Relaxed structures: RuSi

In RuSi, every Ru atom was replaced by Co or Ni. Each began in the structure of RuSi, and the atoms and the lattice relaxed within its symmetry.

RuSi (Immm), relaxed in PBEsol (our DFT code):
{"group": "Immm", "cell": {"a": 2.914, "b": 4.986, "c": 7.244}, "sites": [["Ru", "4i", 0, 0, 0.2901], ["Si", "4g", 0, 0.2431, 0]]}

RuSi (Immm), relaxed in rev-vdW-DF2 (VASP):
{"group": "Immm", "cell": {"a": 2.937, "b": 5.02, "c": 7.276}, "sites": [["Ru", "4i", 0, 0, 0.2904], ["Si", "4g", 0, 0.2427, 0]]}

RuSi (Immm), relaxed in r2SCAN (our DFT code):
{"group": "Immm", "cell": {"a": 2.94, "b": 4.988, "c": 7.246}, "sites": [["Ru", "4i", 0, 0, 0.2909], ["Si", "4g", 0, 0.2436, 0]]}

RuSi (Immm), relaxed in HISS (our DFT code):
{"group": "Immm", "cell": {"a": 2.898, "b": 4.959, "c": 7.178}, "sites": [["Ru", "4i", 0, 0, 0.2917], ["Si", "4g", 0, 0.242, 0]]}

RuSi (Immm), relaxed in HSE06 (our DFT code):
{"group": "Immm", "cell": {"a": 2.912, "b": 4.983, "c": 7.208}, "sites": [["Ru", "4i", 0, 0, 0.2911], ["Si", "4g", 0, 0.2424, 0]]}

RuSi (Immm), relaxed in LDA (SIESTA):
{"group": "Immm", "cell": {"a": 2.894, "b": 4.979, "c": 7.225}, "sites": [["Ru", "4i", 0, 0, 0.2903], ["Si", "4g", 0, 0.2429, 0]]}

CoSi (Immm), relaxed in PBEsol (our DFT code):
{"group": "Immm", "cell": {"a": 2.825, "b": 4.896, "c": 6.589}, "sites": [["Co", "4i", 0, 0, 0.2998], ["Si", "4g", 0, 0.2447, 0]]}

CoSi (Immm), relaxed in HSE06 (our DFT code):
{"group": "Immm", "cell": {"a": 2.749, "b": 4.944, "c": 6.561}, "sites": [["Co", "4i", 0, 0, 0.2999], ["Si", "4g", 0, 0.2422, 0]]}

NiSi (Immm), unstable to distortion according to a learned potential, relaxed in PBEsol (our DFT code) (doubtful):
{"group": "Immm", "cell": {"a": 3.027, "b": 4.956, "c": 6.505}, "sites": [["Ni", "4i", 0, 0, 0.3069], ["Si", "4g", 0, 0.2422, 0]]}

NiSi (Immm), unstable to distortion according to a learned potential, relaxed in rev-vdW-DF2 (VASP):
{"group": "Immm", "cell": {"a": 3.091, "b": 4.971, "c": 6.528}, "sites": [["Ni", "4i", 0, 0, 0.3073], ["Si", "4g", 0, 0.2429, 0]]}

NiSi (Immm), unstable to distortion according to a learned potential, relaxed in r2SCAN (our DFT code):
{"group": "Immm", "cell": {"a": 3.141, "b": 4.879, "c": 6.477}, "sites": [["Ni", "4i", 0, 0, 0.3081], ["Si", "4g", 0, 0.2455, 0]]}

NiSi (Immm), unstable to distortion according to a learned potential, relaxed in HISS (our DFT code) (doubtful: it relaxed to a cell whose proportions differ from the given one's by over 8%):
{"group": "Immm", "cell": {"a": 2.846, "b": 4.926, "c": 6.703}, "sites": [["Ni", "4i", 0, 0, 0.3026], ["Si", "4g", 0, 0.2405, 0]]}

NiSi (Immm), unstable to distortion according to a learned potential, relaxed in HSE06 (our DFT code) (doubtful: it relaxed to a cell whose proportions differ from the given one's by over 8%):
{"group": "Immm", "cell": {"a": 2.874, "b": 4.964, "c": 6.71}, "sites": [["Ni", "4i", 0, 0, 0.303], ["Si", "4g", 0, 0.2404, 0]]}

NiSi (Immm), unstable to distortion according to a learned potential, relaxed in LDA (SIESTA):
{"group": "Immm", "cell": {"a": 2.961, "b": 4.95, "c": 6.492}, "sites": [["Ni", "4i", 0, 0, 0.3066], ["Si", "4g", 0, 0.241, 0]]}

CoSi (Immm), held on the lattice of RuSi, spin-polarized, relaxed in PBEsol (our DFT code):
{"group": "Immm", "cell": {"a": 2.914, "b": 4.986, "c": 7.244}, "sites": [["Co", "4i", 0, 0, 0.3063], ["Si", "4g", 0, 0.2467, 0]]}

CoSi (Immm), held on the lattice of RuSi, spin-polarized, relaxed in r2SCAN (our DFT code) (doubtful):
{"group": "Immm", "cell": {"a": 2.94, "b": 4.987, "c": 7.246}, "sites": [["Co", "4i", 0, 0, 0.3051], ["Si", "4g", 0, 0.246, 0]]}

CoSi (Immm), held on the lattice of RuSi, spin-polarized, relaxed in HSE06 (our DFT code) (doubtful):
{"group": "Immm", "cell": {"a": 2.912, "b": 4.982, "c": 7.208}, "sites": [["Co", "4i", 0, 0, 0.2938], ["Si", "4g", 0, 0.2409, 0]]}
